Relaxed structures: Mg3Zn3S5Se

In Mg3Zn3S5Se, every Mg atom was replaced by Be, Ca or Cd. Each began in the structure of Mg3Zn3S5Se, and the atoms and the lattice relaxed within its symmetry.

Mg3Zn3S5Se (P3m1), relaxed in r2SCAN:
{"group": "P3m1", "cell": {"a": 3.937, "c": 19.356}, "sites": [["Mg", "1a", 0, 0, 0.9964], ["Mg", "1b", "1/3", "2/3", 0.8254], ["Mg", "1c", "2/3", "1/3", 0.3387], ["S", "1a", 0, 0, 0.6244], ["S", "1b", "1/3", "2/3", 0.2956], ["S", "1b", "1/3", "2/3", 0.9521], ["S", "1c", "2/3", "1/3", 0.4655], ["S", "1c", "2/3", "1/3", 0.7821], ["Se", "1a", 0, 0, 0.1297], ["Zn", "1a", 0, 0, 0.5035], ["Zn", "1b", "1/3", "2/3", 0.1753], ["Zn", "1c", "2/3", "1/3", 0.6613]]}

Mg3Zn3S5Se (P3m1), relaxed in PBEsol:
{"group": "P3m1", "cell": {"a": 3.918, "c": 19.303}, "sites": [["Mg", "1a", 0, 0, 0.9968], ["Mg", "1b", "1/3", "2/3", 0.825], ["Mg", "1c", "2/3", "1/3", 0.3392], ["S", "1a", 0, 0, 0.6242], ["S", "1b", "1/3", "2/3", 0.2955], ["S", "1b", "1/3", "2/3", 0.9518], ["S", "1c", "2/3", "1/3", 0.4663], ["S", "1c", "2/3", "1/3", 0.781], ["Se", "1a", 0, 0, 0.1302], ["Zn", "1a", 0, 0, 0.5037], ["Zn", "1b", "1/3", "2/3", 0.1757], ["Zn", "1c", "2/3", "1/3", 0.6607]]}

Be3Zn3S5Se (P3m1), relaxed in r2SCAN:
{"group": "P3m1", "cell": {"a": 3.657, "c": 18.109}, "sites": [["Be", "1a", 0, 0, 0.9899], ["Be", "1b", "1/3", "2/3", 0.8385], ["Be", "1c", "2/3", "1/3", 0.334], ["S", "1a", 0, 0, 0.6256], ["S", "1b", "1/3", "2/3", 0.2986], ["S", "1b", "1/3", "2/3", 0.9545], ["S", "1c", "2/3", "1/3", 0.4493], ["S", "1c", "2/3", "1/3", 0.8028], ["Se", "1a", 0, 0, 0.1128], ["Zn", "1a", 0, 0, 0.498], ["Zn", "1b", "1/3", "2/3", 0.1714], ["Zn", "1c", "2/3", "1/3", 0.6747]]}

Be3Zn3S5Se (P3m1), relaxed in PBEsol:
{"group": "P3m1", "cell": {"a": 3.633, "c": 18.0}, "sites": [["Be", "1a", 0, 0, 0.9894], ["Be", "1b", "1/3", "2/3", 0.8383], ["Be", "1c", "2/3", "1/3", 0.3336], ["S", "1a", 0, 0, 0.6257], ["S", "1b", "1/3", "2/3", 0.2989], ["S", "1b", "1/3", "2/3", 0.9545], ["S", "1c", "2/3", "1/3", 0.4492], ["S", "1c", "2/3", "1/3", 0.8032], ["Se", "1a", 0, 0, 0.1124], ["Zn", "1a", 0, 0, 0.4981], ["Zn", "1b", "1/3", "2/3", 0.1717], ["Zn", "1c", "2/3", "1/3", 0.6751]]}

Ca3Zn3S5Se (P3m1), unstable to distortion according to a learned potential, relaxed in PBEsol:
{"group": "P3m1", "cell": {"a": 4.066, "c": 20.798}, "sites": [["Ca", "1a", 0, 0, 0.004], ["Ca", "1b", "1/3", "2/3", 0.8179], ["Ca", "1c", "2/3", "1/3", 0.3459], ["S", "1a", 0, 0, 0.6211], ["S", "1b", "1/3", "2/3", 0.2911], ["S", "1b", "1/3", "2/3", 0.9477], ["S", "1c", "2/3", "1/3", 0.4768], ["S", "1c", "2/3", "1/3", 0.763], ["Se", "1a", 0, 0, 0.1407], ["Zn", "1a", 0, 0, 0.5098], ["Zn", "1b", "1/3", "2/3", 0.1803], ["Zn", "1c", "2/3", "1/3", 0.6517]]}

Cd3Zn3S5Se (P3m1), relaxed in r2SCAN:
{"group": "P3m1", "cell": {"a": 4.003, "c": 19.834}, "sites": [["Cd", "1a", 0, 0, 0.0008], ["Cd", "1b", "1/3", "2/3", 0.8237], ["Cd", "1c", "2/3", "1/3", 0.3419], ["S", "1a", 0, 0, 0.623], ["S", "1b", "1/3", "2/3", 0.2927], ["S", "1b", "1/3", "2/3", 0.951], ["S", "1c", "2/3", "1/3", 0.4697], ["S", "1c", "2/3", "1/3", 0.7747], ["Se", "1a", 0, 0, 0.1339], ["Zn", "1a", 0, 0, 0.5053], ["Zn", "1b", "1/3", "2/3", 0.1758], ["Zn", "1c", "2/3", "1/3", 0.6575]]}

Cd3Zn3S5Se (P3m1), held on the lattice of Mg3Zn3S5Se, relaxed in r2SCAN:
{"group": "P3m1", "cell": {"a": 3.937, "c": 19.356}, "sites": [["Cd", "1a", 0, 0, 0.0011], ["Cd", "1b", "1/3", "2/3", 0.8235], ["Cd", "1c", "2/3", "1/3", 0.3423], ["S", "1a", 0, 0, 0.6233], ["S", "1b", "1/3", "2/3", 0.293], ["S", "1b", "1/3", "2/3", 0.9511], ["S", "1c", "2/3", "1/3", 0.4705], ["S", "1c", "2/3", "1/3", 0.7744], ["Se", "1a", 0, 0, 0.1343], ["Zn", "1a", 0, 0, 0.5047], ["Zn", "1b", "1/3", "2/3", 0.1754], ["Zn", "1c", "2/3", "1/3", 0.6564]]}

Cd3Zn3S5Se (P3m1), held on the lattice of Mg3Zn3S5Se, relaxed in PBEsol:
{"group": "P3m1", "cell": {"a": 3.918, "c": 19.303}, "sites": [["Cd", "1a", 0, 0, 0.0008], ["Cd", "1b", "1/3", "2/3", 0.8237], ["Cd", "1c", "2/3", "1/3", 0.3423], ["S", "1a", 0, 0, 0.6234], ["S", "1b", "1/3", "2/3", 0.2931], ["S", "1b", "1/3", "2/3", 0.951], ["S", "1c", "2/3", "1/3", 0.4704], ["S", "1c", "2/3", "1/3", 0.7747], ["Se", "1a", 0, 0, 0.1339], ["Zn", "1a", 0, 0, 0.5045], ["Zn", "1b", "1/3", "2/3", 0.1755], ["Zn", "1c", "2/3", "1/3", 0.6566]]}
